Relaxed structures: Ca2TaZrO6

In Ca2TaZrO6, every Ca atom was replaced by Sr or Sn. Each began in the structure of Ca2TaZrO6, and the atoms and the lattice relaxed within its symmetry.

Ca2TaZrO6 (R3), relaxed in r2SCAN (our DFT code):
{"group": "R3", "cell": {"a": 5.636, "c": 13.996}, "sites": [["Ca", "3a", 0, 0, 0.4787], ["Ca", "3a", 0, 0, 0.9777], ["O", "9b", 0.001, 0.4139, 0.45], ["O", "9b", 0.0872, 0.737, 0.2865], ["Ta", "3a", 0, 0, 0.7069], ["Zr", "3a", 0, 0, 0.2079]]}

Ca2TaZrO6 (R3), relaxed in OFR2 (VASP):
{"group": "R3", "cell": {"a": 5.622, "c": 13.966}, "sites": [["Ca", "3a", 0, 0, 0.0218], ["Ca", "3a", 0, 0, 0.521], ["O", "9b", 0.0001, 0.4124, 0.55], ["O", "9b", 0.0165, 0.5971, 0.0471], ["Ta", "3a", 0, 0, 0.2931], ["Zr", "3a", 0, 0, 0.7921]]}

Sr2TaZrO6 (R-3), relaxed in PBEsol (our DFT code):
{"group": "R-3", "cell": {"a": 5.755, "c": 13.946}, "sites": [["O", "18f", 0.008, 0.5577, 0.7486], ["Sr", "6c", 0, 0, 0.2492], ["Ta", "3a", 0, 0, 0], ["Zr", "3b", 0, 0, 0.5]]}

Sr2TaZrO6 (R-3), relaxed in OFR2 (VASP):
{"group": "R-3", "cell": {"a": 5.767, "c": 13.98}, "sites": [["O", "18f", 0.0078, 0.5567, 0.7486], ["Sr", "6c", 0, 0, 0.2493], ["Ta", "3a", 0, 0, 0], ["Zr", "3b", 0, 0, 0.5]]}

Sn2TaZrO6 (R3m), relaxed in PBEsol (our DFT code):
{"group": "R3m", "cell": {"a": 5.825, "c": 14.137}, "sites": [["O", "9b", 0.009, 0.5045, 0.5561], ["O", "9b", 0.0249, 0.5124, 0.052], ["Sn", "3a", 0, 0, 0.0108], ["Sn", "3a", 0, 0, 0.507], ["Ta", "3a", 0, 0, 0.2889], ["Zr", "3a", 0, 0, 0.7884]]}

Sn2TaZrO6 (R3m), relaxed in OFR2 (VASP):
{"group": "R3m", "cell": {"a": 5.841, "c": 14.159}, "sites": [["O", "9b", 0.0115, 0.5058, 0.5571], ["O", "9b", 0.0265, 0.5132, 0.0529], ["Sn", "3a", 0, 0, 0.0087], ["Sn", "3a", 0, 0, 0.5053], ["Ta", "3a", 0, 0, 0.2881], ["Zr", "3a", 0, 0, 0.7871]]}

Sr2TaZrO6 (R-3), held on the lattice of Ca2TaZrO6, relaxed in r2SCAN (our DFT code):
{"group": "R-3", "cell": {"a": 5.635, "c": 14.001}, "sites": [["O", "18f", 0.0072, 0.558, 0.7483], ["Sr", "6c", 0, 0, 0.2501], ["Ta", "3a", 0, 0, 0], ["Zr", "3b", 0, 0, 0.5]]}

Sr2TaZrO6 (R-3), held on the lattice of Ca2TaZrO6, relaxed in PBEsol (our DFT code):
{"group": "R-3", "cell": {"a": 5.606, "c": 14.0}, "sites": [["O", "18f", 0.0068, 0.5599, 0.7484], ["Sr", "6c", 0, 0, 0.2503], ["Ta", "3a", 0, 0, 0], ["Zr", "3b", 0, 0, 0.5]]}

Sr2TaZrO6 (R-3), held on the lattice of Ca2TaZrO6, relaxed in OFR2 (VASP):
{"group": "R-3", "cell": {"a": 5.622, "c": 13.966}, "sites": [["O", "18f", 0.0067, 0.447, 0.2485], ["Sr", "6c", 0, 0, 0.25], ["Ta", "3b", 0, 0, 0.5], ["Zr", "3a", 0, 0, 0]]}
